Al3GaTe2Se2 (P3m1)

Al3GaTe2Se2 was derived from Ga2TeSe (P-6m2; itself made from GaSe by substitution) by replacing 75% of the Ga by Al in an ordered pattern.

Method
PBE+D3(BJ): plane-wave DFT (our DFT code), gave the structure
PET-OMat-S+D3(BJ): machine-learned potential, relaxed for itself
LDA: plane-wave DFT (GPAW), relaxed for itself

Computing times, on virtual CPUs of a shared Intel Xeon (Granite Rapids) server
Method | k-points | One run
PBE+D3(BJ) (our DFT code) | 7×7×2 | 56 s on 1 CPU
LDA (GPAW) | 7×7×2 | not given
PET-OMat-S+D3(BJ) | n/a | under 1 s on 1 CPU
One run is the wall time to compute the 8-atom cell from scratch, at fixed geometry with those k-points, plus any analysis of its bands, orbitals and charges, which differs between methods.

Spin-orbit coupling is left out of the properties listed below, though the crystal holds Te.

Structure
The crystal is trigonal (P3m1). Its primitive cell in POSCAR format:
Al3GaTe2Se2
1.0
3.9061 0 0
-1.9531 3.3828 0
0 0 16.5647
Al Ga Se Te
3 1 2 2
Direct
0 0 0.9223
0.3333 0.6667 0.4257
0 0 0.0767
0.3333 0.6667 0.5748
0.3333 0.6667 0.8569
0.3333 0.6667 0.1426
0 0 0.3439
0 0 0.6572

Properties
Property | Method and value
Band gap (eV) | PBE+D3(BJ) gives 0.80, LDA gives 0.63
Formation energy (eV/atom) | PBE+D3(BJ) gives −0.448, PET-OMat-S+D3(BJ) gives −0.447, LDA gives −0.473
Volume per atom (Å³) | PBE+D3(BJ) gives 27.36, PET-OMat-S+D3(BJ) gives 27.34, LDA gives 26.52
Bulk modulus (GPa) | PBE+D3(BJ) gives 29, PET-OMat-S+D3(BJ) gives 27

In PBE+D3(BJ) the gap is indirect; the valence edge is mainly Te p and Se p; the conduction edge is mainly Al p and Se p.

Stability
At 0 K, PBE+D3(BJ) finds a vibration that is very soft or unstable. Its PBE+D3(BJ) energy of mixing from Ga2TeSe and Al2TeSe in the P-6m2 structure is −16 meV/atom.